Relaxed structures: HfTiGe2O8

One point defect at a time was put into HfTiGe2O8: O vacancy (next to 2 Ge and 1 Ti); O vacancy (next to 2 Ge and 1 Hf); Ge vacancy. The perfect cell has 36 atoms. Its lattice was held, and the atoms relaxed.

A neutral O vacancy (next to 2 Ge and 1 Ti) in HfTiGe2O8 (Immm), 36-atom cell, relaxed in PBEsol (VASP):
{"group": "Imm2", "cell": {"a": 6.45, "b": 17.793, "c": 6.548}, "sites": [["Ge", "4d", 0, 0.0874, 0.9911], ["Ge", "4d", 0, 0.2514, 0.0004], ["Ge", "4d", 0, 0.4178, 0.0052], ["Hf", "2b", 0, 0.5, 0.5057], ["Hf", "4d", 0, 0.1668, 0.4987], ["O", "2a", 0, 0, 0.1906], ["O", "2b", 0, 0.5, 0.1903], ["O", "2b", 0, 0.5, 0.8182], ["O", "4d", 0, 0.1669, 0.1842], ["O", "4d", 0, 0.1716, 0.8106], ["O", "4d", 0, 0.3337, 0.1901], ["O", "4d", 0, 0.3356, 0.814], ["O", "8e", 0.202, 0.0781, 0.509], ["O", "8e", 0.2033, 0.4131, 0.4971], ["O", "8e", 0.2039, 0.254, 0.5005], ["Ti", "2a", 0, 0, 0.4685], ["Ti", "4d", 0, 0.3335, 0.4999]]}

A neutral O vacancy (next to 2 Ge and 1 Hf) in HfTiGe2O8 (Immm), 36-atom cell, relaxed in PBEsol (VASP):
35
Lattice="0 -6.4498 0 -6.548 0 0 3.274 -3.2249 -8.8967" pbc="T T T"
O 0.081 -8.378 -8.862
Ge 0.037 -6.447 -8.89
O 0.081 -4.515 -8.862
Ge -3.126 -3.222 -8.71
O -1.204 -6.447 -7.464
Hf -3.266 -6.447 -7.426
O 1.23 -6.447 -7.437
Ti 0.131 -3.222 -7.407
O 2.103 -3.222 -7.364
O -1.955 -3.222 -7.326
O 0.039 -8.37 -6.022
Ge 0.003 -6.447 -5.952
O 0.039 -4.523 -6.022
O -3.242 -7.778 -5.885
O -3.242 -5.116 -5.885
Ge -3.219 -3.222 -5.846
O -1.253 -6.447 -4.556
O 1.307 -6.447 -4.625
Ti -3.445 -6.447 -4.49
O -4.474 -3.222 -4.415
O -2.031 -3.222 -4.403
Hf 0.022 -3.222 -4.438
O -3.274 -5.138 -3.018
O -3.274 -1.306 -3.018
O -0.029 -4.529 -2.869
Ge -3.267 -3.222 -2.943
O -0.029 -1.915 -2.869
Ge -0.678 -6.447 -2.765
Hf -3.531 -6.447 -1.494
O -4.509 -3.222 -1.458
O -2.039 -3.222 -1.487
Ti -0.003 -3.222 -1.522
O -5.458 -6.447 -1.366
O -0.079 -4.585 -0.063
O -0.079 -1.858 -0.063

A neutral Ge vacancy in HfTiGe2O8 (Immm), 36-atom cell, spin-polarized, relaxed in PBEsol (VASP):
35
Lattice="0 -6.4498 0 -6.548 0 0 3.274 -3.2249 -8.8967" pbc="T T T"
Ge -0.031 -6.437 -8.895
O -0.061 -8.353 -8.828
O -0.022 -4.528 -8.816
Hf -3.307 -6.527 -7.482
O -1.247 -6.469 -7.425
O 1.19 -6.449 -7.446
Ti -0.337 -3.23 -7.431
O -2.083 -3.191 -7.158
O 1.77 -3.09 -7.025
O 0.031 -8.36 -6.008
Ge -0.016 -6.454 -5.988
O -0.061 -4.569 -6.025
O -3.318 -5.131 -5.876
O -3.294 -7.757 -5.801
Ge -3.319 -3.219 -5.823
O -1.236 -6.458 -4.521
Ti -3.309 -6.4 -4.481
O 1.243 -6.426 -4.55
Hf 0.011 -3.279 -4.431
O -2.058 -3.206 -4.377
O -4.489 -3.241 -4.347
Ge 0.055 -6.461 -3.035
O -3.207 -5.12 -3.03
O 0.014 -1.899 -2.983
O -3.279 -1.294 -3.019
O 0.047 -4.583 -2.938
Ge -3.27 -3.212 -2.918
O -5.074 -6.576 -1.846
O -1.09 -6.467 -1.647
O -4.502 -3.217 -1.478
O -2.054 -3.205 -1.467
Hf -3.017 -6.425 -1.444
Ti 0.002 -3.186 -1.418
O -0.004 -4.507 -0.158
O 0.017 -1.988 -0.084
